WHf3Se5Te3 (P3m1)

This crystal was modelled from WMo3Se5Te3 (P3m1; itself made from MoSe2 by substitution) by replacing Mo by Hf.

How was it computed?
Structure relaxed by rVV10 in a DFT program. Also run on that structure: r2SCAN.

Computing times, on virtual CPUs of a shared Intel Xeon (Granite Rapids) server
Method | k-points | One run
rVV10 | 11×11×1 | 2.4 min on 2 CPUs
r2SCAN | 11×11×1 | 2 min on 1 CPU
HSE06 | 6×6×1 | 3.4 min on 4 CPUs
One run is the wall time to compute the 12-atom cell from scratch, at fixed geometry with those k-points, plus any analysis of its bands, orbitals and charges, which differs between methods.

The density of states is a broadened average over interpolated bands, and can be 20% or more from the value at the Fermi level itself. The geometry comes from the rVV10 functional, which tends to make lattice constants too large, by up to about 3%.

Where are the atoms?
data_WHf3Se5Te3
_symmetry_space_group_name_H-M 'P3m1'
_symmetry_Int_Tables_number 156
_cell_length_a 3.688
_cell_length_b 3.688
_cell_length_c 26.971
_cell_angle_alpha 90
_cell_angle_beta 90
_cell_angle_gamma 120
loop_
_atom_site_label
_atom_site_fract_x
_atom_site_fract_y
_atom_site_fract_z
Se1 0 0 0.3182
Se2 0 0 0.9317
Se3 0.3333 0.6667 0.6898
Se4 0 0 0.806
Se5 0.3333 0.6667 0.564
Hf1 0 0 0.1248
Hf2 0.3333 0.6667 0.8686
Hf3 0 0 0.6273
Te1 0 0 0.4434
Te2 0.3333 0.6667 0.1976
Te3 0.3333 0.6667 0.0526
W1 0.3333 0.6667 0.3759

What does the calculation predict?
Property | Method and value
Formation energy (eV/atom) | rVV10 gives −0.710
Volume per atom (Å³) | rVV10 gives 26.48
Density of states within 0.4 eV of E_F (states/eV per atom) | rVV10 gives 0.37, r2SCAN gives 0.28

It has no band gap in rVV10, and the states at the Fermi level are mainly Hf d and Te p.